Computed properties of Hf3NbRu3Co (Amm2)

This crystal was built from Ti3NbRu3Co (Amm2; itself made from TiRu by substitution) by replacing Ti by Hf.

How was it computed?
Structure relaxed by r2SCAN in the program VASP. Also run on that structure: BEEF-vdW (VASP). Relaxed separately: PBEsol (VASP) and the machine-learned potential MACE-MPA-0.

Computing times, on virtual CPUs of a shared Intel Xeon server
Method | k-points | One run
r2SCAN (VASP) | 11×6×6 | not given
r2SCAN (GPAW) | 11×6×6 | 12 min on 8 CPUs
PBEsol (VASP) | 11×6×6 | not given
BEEF-vdW (VASP) | 11×6×6 | not given
MACE-MPA-0 | n/a | under 1 s on 1 CPU
PBEsol+DMFT (w2dynamics) | 12×6×6 | not given
One run is the wall time to compute the 8-atom cell from scratch, at fixed geometry with those k-points, plus any analysis of its bands, orbitals and charges, which differs between methods. DMFT's k-points and times are for primitive cells, which can have fewer atoms, and one run covers its bands and all the iterations of its loop.

r2SCAN tends to overstate a metal's moments. BEEF-vdW is a GGA with nonlocal correlation for dispersion forces, fitted with surface chemistry in mind. The density of states is a broadened average over interpolated bands, and can be 20% or more from the value at the Fermi level itself. The spins were started parallel, and another order may lie lower.

What does the calculation predict?
Formation energy (eV/atom): r2SCAN gives −0.639, PBEsol gives −0.538, MACE-MPA-0 gives −0.545
Spin moment per atom (μB): r2SCAN gives 0.22, PBEsol gives 0.17, BEEF-vdW gives 0.20
Volume per atom (Å³): r2SCAN gives 16.31, PBEsol gives 15.88, MACE-MPA-0 gives 16.43
Bulk modulus (GPa): MACE-MPA-0 gives 181
Density of states at E_F (states/eV per atom): r2SCAN gives 0.35, PBEsol gives 0.62, BEEF-vdW gives 0.52

It has no band gap in r2SCAN, and the states at the Fermi level are mainly Ru d, Hf d and Nb d. Dynamical mean-field theory (PBEsol+DMFT in w2dynamics; U = 7.3 eV and J = 0.88 eV on Co d; U = 3 eV and J = 0.48 eV on Nb d; U = 4.7 eV and J = 0.62 eV on Ru d) describes the paramagnet at 600 K. Such results depend on U and J. The paramagnet is a metal whose quasiparticles are damped, so its mass enhancement is rough. It has a mass enhancement of 1.8 and unscreened d moments of up to 0.8 μB.

What is known of its stability?
At 0 K, MACE-MPA-0 finds no imaginary vibration in a supercell of 16 atoms.

Where are the atoms?
The crystal is orthorhombic (Amm2). Its primitive cell in POSCAR format:
Hf3NbRu3Co
1.0
3.1922 0 0
0 4.5126 4.5285
0 -4.5126 4.5285
Hf Co Nb Ru
3 1 1 3
Direct
0 0.002 0.4974
0 0.4974 0.002
0 0.4973 0.4973
0.5 0.2459 0.2459
0 0.0038 0.0038
0.5 0.2464 0.7548
0.5 0.7548 0.2464
0.5 0.7525 0.7525